Relaxed structures: CSi3

Shear strain was applied to CSi3 between [100] and [001]. The strain is the decrease of the right angle between them, in hundredths of a radian. Only the atoms relaxed in the strained cells.

CSi3 (P-4m2), +2.25% shear strain between [100] and [001], relaxed in PBE:
{"group": "Pm", "cell": {"a": 3.44, "b": 3.44, "c": 5.029, "beta": 91.29}, "sites": [["C", "1b", 0.4998, 0.5, 0], ["Si", "1a", 0.5009, 0, 0.7983], ["Si", "1a", 0.996, 0, 0.4999], ["Si", "1b", 0.0033, 0.5, 0.2017]]}

CSi3 (P-4m2), +4.5% shear strain between [100] and [001], relaxed in PBE:
{"group": "Pm", "cell": {"a": 3.44, "b": 3.44, "c": 5.03, "beta": 92.58}, "sites": [["C", "1b", 0.4998, 0.5, 0.9999], ["Si", "1a", 0.5016, 0, 0.7985], ["Si", "1a", 0.9918, 0, 0.4997], ["Si", "1b", 0.0067, 0.5, 0.2019]]}

CSi3 (P-4m2), +6.75% shear strain between [100] and [001], relaxed in PBE:
{"group": "Pm", "cell": {"a": 3.441, "b": 3.44, "c": 5.032, "beta": 93.87}, "sites": [["C", "1b", 0.4997, 0.5, 0.9998], ["Si", "1a", 0.5024, 0, 0.7989], ["Si", "1a", 0.9877, 0, 0.4993], ["Si", "1b", 0.0102, 0.5, 0.202]]}
